Relaxed structures: HfZr2Se6

Biaxial strain was applied to HfZr2Se6 in the (0001) plane. Positive strain is tensile. The atoms and the rest of the lattice relaxed, so that the only stress is the imposed one.

HfZr2Se6 (P-31c), relaxed in r2SCAN+D3(BJ) (VASP):
{"group": "P-31c", "cell": {"a": 6.532, "c": 12.358}, "sites": [["Hf", "2c", "1/3", "2/3", 0.25], ["Se", "12i", 0.0032, 0.3365, 0.3765], ["Zr", "2a", 0, 0, 0.25], ["Zr", "2d", "1/3", "2/3", 0.75]]}

HfZr2Se6 (P-31c), relaxed in rev-vdW-DF2 (VASP):
{"group": "P-31c", "cell": {"a": 6.504, "c": 12.305}, "sites": [["Hf", "2c", "1/3", "2/3", 0.25], ["Se", "12i", 0.0027, 0.336, 0.3793], ["Zr", "2a", 0, 0, 0.25], ["Zr", "2d", "1/3", "2/3", 0.75]]}

HfZr2Se6 (P-31c), -1% biaxial strain in the (0001) plane, relaxed in r2SCAN+D3(BJ) (VASP):
{"group": "P-31c", "cell": {"a": 6.467, "c": 12.414}, "sites": [["Hf", "2c", "1/3", "2/3", 0.25], ["Se", "12i", 0.0031, 0.3365, 0.3772], ["Zr", "2a", 0, 0, 0.25], ["Zr", "2d", "1/3", "2/3", 0.75]]}

HfZr2Se6 (P-31c), -1% biaxial strain in the (0001) plane, relaxed in rev-vdW-DF2 (VASP):
{"group": "P-31c", "cell": {"a": 6.439, "c": 12.353}, "sites": [["Hf", "2c", "1/3", "2/3", 0.25], ["Se", "12i", 0.0026, 0.3359, 0.3801], ["Zr", "2a", 0, 0, 0.25], ["Zr", "2d", "1/3", "2/3", 0.75]]}

HfZr2Se6 (P-31c), +1% biaxial strain in the (0001) plane, relaxed in r2SCAN+D3(BJ) (VASP):
{"group": "P-31c", "cell": {"a": 6.598, "c": 12.301}, "sites": [["Hf", "2c", "1/3", "2/3", 0.25], ["Se", "12i", 0.0032, 0.3366, 0.3757], ["Zr", "2a", 0, 0, 0.25], ["Zr", "2d", "1/3", "2/3", 0.75]]}

HfZr2Se6 (P-31c), +1% biaxial strain in the (0001) plane, relaxed in rev-vdW-DF2 (VASP):
{"group": "P-31c", "cell": {"a": 6.569, "c": 12.248}, "sites": [["Hf", "2c", "1/3", "2/3", 0.25], ["Se", "12i", 0.0027, 0.3361, 0.3785], ["Zr", "2a", 0, 0, 0.25], ["Zr", "2d", "1/3", "2/3", 0.75]]}

HfZr2Se6 (P-31c), +2% biaxial strain in the (0001) plane, relaxed in r2SCAN+D3(BJ) (VASP):
{"group": "P-31c", "cell": {"a": 6.663, "c": 12.243}, "sites": [["Hf", "2c", "1/3", "2/3", 0.25], ["Se", "12i", 0.0033, 0.3366, 0.3749], ["Zr", "2a", 0, 0, 0.25], ["Zr", "2d", "1/3", "2/3", 0.75]]}

HfZr2Se6 (P-31c), +2% biaxial strain in the (0001) plane, relaxed in rev-vdW-DF2 (VASP):
{"group": "P-31c", "cell": {"a": 6.634, "c": 12.191}, "sites": [["Hf", "2c", "1/3", "2/3", 0.25], ["Se", "12i", 0.0028, 0.3361, 0.3777], ["Zr", "2a", 0, 0, 0.25], ["Zr", "2d", "1/3", "2/3", 0.75]]}

HfZr2Se6 (P-31c), +2% biaxial strain in the (0001) plane, other dimensions held, relaxed in r2SCAN+D3(BJ) (VASP):
{"group": "P-31c", "cell": {"a": 6.663, "c": 12.359}, "sites": [["Hf", "2c", "1/3", "2/3", 0.25], ["Se", "12i", 0.0033, 0.3366, 0.3739], ["Zr", "2a", 0, 0, 0.25], ["Zr", "2d", "1/3", "2/3", 0.75]]}

HfZr2Se6 (P-31c), +2% biaxial strain in the (0001) plane, other dimensions held, relaxed in rev-vdW-DF2 (VASP):
{"group": "P-31c", "cell": {"a": 6.634, "c": 12.303}, "sites": [["Hf", "2c", "1/3", "2/3", 0.25], ["Se", "12i", 0.0028, 0.3361, 0.3767], ["Zr", "2a", 0, 0, 0.25], ["Zr", "2d", "1/3", "2/3", 0.75]]}
